Relaxed structures: TiPtNi2

In TiPtNi2, every Ni atom was replaced by Cu, Ru or Au. Each began in the structure of TiPtNi2, and the atoms and the lattice relaxed within its symmetry.

TiPtNi2 (P4/mmm), relaxed in SOGGA (VASP):
{"group": "P4/mmm", "cell": {"a": 3.681, "c": 3.658}, "sites": [["Ni", "2e", 0, 0.5, 0.5], ["Pt", "1c", 0.5, 0.5, 0], ["Ti", "1a", 0, 0, 0]]}

TiPtNi2 (P4/mmm), relaxed in LDA (GPAW):
{"group": "P4/mmm", "cell": {"a": 3.66, "c": 3.629}, "sites": [["Ni", "2e", 0, 0.5, 0.5], ["Pt", "1c", 0.5, 0.5, 0], ["Ti", "1a", 0, 0, 0]]}

TiPtNi2 (P4/mmm), relaxed in LAK (VASP):
{"group": "P4/mmm", "cell": {"a": 3.749, "c": 3.756}, "sites": [["Ni", "2e", 0, 0.5, 0.5], ["Pt", "1c", 0.5, 0.5, 0], ["Ti", "1a", 0, 0, 0]]}

TiPtNi2 (P4/mmm), relaxed in HSE06 (our DFT code):
{"group": "P4/mmm", "cell": {"a": 3.696, "c": 3.691}, "sites": [["Ni", "2e", 0, 0.5, 0.5], ["Pt", "1c", 0.5, 0.5, 0], ["Ti", "1a", 0, 0, 0]]}

TiPtCu2 (P4/mmm), relaxed in PBEsol (our DFT code):
{"group": "P4/mmm", "cell": {"a": 3.691, "c": 3.942}, "sites": [["Cu", "2e", 0, 0.5, 0.5], ["Pt", "1c", 0.5, 0.5, 0], ["Ti", "1a", 0, 0, 0]]}

TiPtCu2 (P4/mmm), relaxed in LDA (GPAW):
{"group": "P4/mmm", "cell": {"a": 3.665, "c": 3.89}, "sites": [["Cu", "2e", 0, 0.5, 0.5], ["Pt", "1c", 0.5, 0.5, 0], ["Ti", "1a", 0, 0, 0]]}

TiPtCu2 (P4/mmm), relaxed in LAK (VASP):
{"group": "P4/mmm", "cell": {"a": 3.735, "c": 4.104}, "sites": [["Cu", "2e", 0, 0.5, 0.5], ["Pt", "1c", 0.5, 0.5, 0], ["Ti", "1a", 0, 0, 0]]}

TiPtCu2 (P4/mmm), relaxed in HSE06 (our DFT code):
{"group": "P4/mmm", "cell": {"a": 3.682, "c": 4.097}, "sites": [["Cu", "2e", 0, 0.5, 0.5], ["Pt", "1c", 0.5, 0.5, 0], ["Ti", "1a", 0, 0, 0]]}

TiPtRu2 (P4/mmm), relaxed in SOGGA (VASP):
{"group": "P4/mmm", "cell": {"a": 3.801, "c": 3.849}, "sites": [["Pt", "1c", 0.5, 0.5, 0], ["Ru", "2e", 0, 0.5, 0.5], ["Ti", "1a", 0, 0, 0]]}

TiPtRu2 (P4/mmm), relaxed in LDA (GPAW):
{"group": "P4/mmm", "cell": {"a": 3.787, "c": 3.824}, "sites": [["Pt", "1c", 0.5, 0.5, 0], ["Ru", "2e", 0, 0.5, 0.5], ["Ti", "1a", 0, 0, 0]]}

TiPtRu2 (P4/mmm), relaxed in LAK (VASP):
{"group": "P4/mmm", "cell": {"a": 3.877, "c": 3.94}, "sites": [["Pt", "1c", 0.5, 0.5, 0], ["Ru", "2e", 0, 0.5, 0.5], ["Ti", "1a", 0, 0, 0]]}

TiPtRu2 (P4/mmm), relaxed in HSE06 (our DFT code):
{"group": "P4/mmm", "cell": {"a": 3.822, "c": 3.85}, "sites": [["Pt", "1c", 0.5, 0.5, 0], ["Ru", "2e", 0, 0.5, 0.5], ["Ti", "1a", 0, 0, 0]]}

TiPtAu2 (P4/mmm), spin-polarized, relaxed in PBEsol (our DFT code) (doubtful: two programs disagree under PBEsol):
{"group": "P4/mmm", "cell": {"a": 4.056, "c": 3.909}, "sites": [["Au", "2e", 0, 0.5, 0.5], ["Pt", "1c", 0.5, 0.5, 0], ["Ti", "1a", 0, 0, 0]]}

TiPtAu2 (P4/mmm), spin-polarized, relaxed in LDA (GPAW):
{"group": "P4/mmm", "cell": {"a": 4.045, "c": 3.867}, "sites": [["Au", "2e", 0, 0.5, 0.5], ["Pt", "1c", 0.5, 0.5, 0], ["Ti", "1a", 0, 0, 0]]}

TiPtAu2 (P4/mmm), spin-polarized, relaxed in LAK (VASP) (doubtful: it relaxed to a cell whose proportions differ from the given one's by over 8%):
{"group": "P4/mmm", "cell": {"a": 4.034, "c": 4.334}, "sites": [["Au", "2e", 0, 0.5, 0.5], ["Pt", "1c", 0.5, 0.5, 0], ["Ti", "1a", 0, 0, 0]]}

TiPtAu2 (P4/mmm), spin-polarized, relaxed in HSE06 (our DFT code):
{"group": "P4/mmm", "cell": {"a": 4.005, "c": 4.171}, "sites": [["Au", "2e", 0, 0.5, 0.5], ["Pt", "1c", 0.5, 0.5, 0], ["Ti", "1a", 0, 0, 0]]}

TiPtRu2 (P4/mmm), held on the lattice of TiPtNi2, relaxed in r2SCAN (our DFT code):
{"group": "P4/mmm", "cell": {"a": 3.707, "c": 3.692}, "sites": [["Pt", "1c", 0.5, 0.5, 0], ["Ru", "2e", 0, 0.5, 0.5], ["Ti", "1a", 0, 0, 0]]}

TiPtRu2 (P4/mmm), held on the lattice of TiPtNi2, relaxed in PBEsol (our DFT code):
{"group": "P4/mmm", "cell": {"a": 3.692, "c": 3.672}, "sites": [["Pt", "1c", 0.5, 0.5, 0], ["Ru", "2e", 0, 0.5, 0.5], ["Ti", "1a", 0, 0, 0]]}

TiPtRu2 (P4/mmm), held on the lattice of TiPtNi2, relaxed in LDA (GPAW):
{"group": "P4/mmm", "cell": {"a": 3.66, "c": 3.629}, "sites": [["Pt", "1c", 0.5, 0.5, 0], ["Ru", "2e", 0, 0.5, 0.5], ["Ti", "1a", 0, 0, 0]]}

TiPtRu2 (P4/mmm), held on the lattice of TiPtNi2, relaxed in LAK (VASP):
{"group": "P4/mmm", "cell": {"a": 3.749, "c": 3.756}, "sites": [["Pt", "1c", 0.5, 0.5, 0], ["Ru", "2e", 0, 0.5, 0.5], ["Ti", "1a", 0, 0, 0]]}

TiPtRu2 (P4/mmm), held on the lattice of TiPtNi2, relaxed in HSE06 (our DFT code):
{"group": "P4/mmm", "cell": {"a": 3.696, "c": 3.69}, "sites": [["Pt", "1c", 0.5, 0.5, 0], ["Ru", "2e", 0, 0.5, 0.5], ["Ti", "1a", 0, 0, 0]]}
